Relaxed structures: Tm

In pure Tm, every Tm atom was replaced by Ti, Y or Lu. Each began in the structure of Tm, and the atoms and the lattice relaxed within its symmetry.

Tm (P63/mmc), spin-polarized, relaxed in PBE (VASP):
{"group": "P6_3/mmc", "cell": {"a": 3.652, "c": 5.929}, "sites": [["Tm", "2c", "1/3", "2/3", 0.25]]}

Tm (P63/mmc), spin-polarized, relaxed in r2SCAN (VASP):
{"group": "P6_3/mmc", "cell": {"a": 3.61, "c": 5.837}, "sites": [["Tm", "2c", "1/3", "2/3", 0.25]]}
